In4GaAl3Sb8 (Cm)

The starting structure is that of InSb (F-43m), with 3/8 of the In replaced by Al and 1/8 of the In replaced by Ga in one ordered arrangement.

We optimised the atoms and lattice with plane-wave r2SCAN in our DFT code, keeping the symmetry. For comparison we relaxed it with PBEsol (our DFT code) and the machine-learned potential PET-OMAD-S+D3(BJ).

Computing times, on virtual CPUs of a shared AMD EPYC server
Method | k-points | One run
r2SCAN (our DFT code) | 6×6×2 | 2.1 min on 2 CPUs
r2SCAN (VASP) | 6×6×2 | not given
PBEsol (our DFT code) | 6×6×2 | 2.4 min on 1 CPU
TM (VASP) | 6×6×2 | not given
r2SCAN+rVV10 (VASP) | 6×6×2 | not given
HSE06 (VASP) | 3×3×1 | not given
PET-OMAD-S+D3(BJ) | n/a | under 1 s on 1 CPU
One run is the wall time to compute the 16-atom cell from scratch, at fixed geometry with those k-points, plus any analysis of its bands, orbitals and charges, which differs between methods. Semilocal runs correct the energies, forces and stresses of HSE06 (VASP) for a coarse k-mesh, and a single run's time leaves them out.

The hardness isn't simulated, but is estimated as 0.151 times the shear modulus, by Teter's empirical rule. In tests on known covalent crystals, that was typically within 20% of the measured hardness, and at times 50% off. It leaves out the hardening of real samples by alloying, dopants and other defects.

The crystal is monoclinic (Cm). Its primitive cell in extended XYZ format, in Å:
16
Lattice="7.4457 -2.2468 0.0026 7.4457 2.2468 0.0026 -2.7022 0 15.3427" pbc="T T T"
Al 5.4 0 11.481
Al 10.862 0 1.962
Al 9.5 0 9.627
Ga 6.754 0 3.806
In 0.018 0 0.04
In -1.335 0 7.696
In 2.689 0 5.708
In 1.335 0 13.383
Sb 2.775 0 10.937
Sb 10.764 0 7.28
Sb 4.139 0 3.27
Sb 8.21 0 1.572
Sb 9.415 0 14.953
Sb -1.442 0 12.836
Sb 6.855 0 9.233
Sb -0.087 0 5.154

Property | Method and value
Formation energy (eV/atom) | r2SCAN gives −0.244, PBEsol gives −0.090, PET-OMAD-S+D3(BJ) gives −0.009
Bulk modulus (GPa) | PBEsol gives 48, PET-OMAD-S+D3(BJ) gives 50
Vickers hardness estimate (GPa) | PBEsol gives 3.7, PET-OMAD-S+D3(BJ) gives 3.4
Shear modulus (GPa) | PBEsol gives 25, PET-OMAD-S+D3(BJ) gives 23

At 0 K, PBEsol finds no imaginary vibration at the zone centre.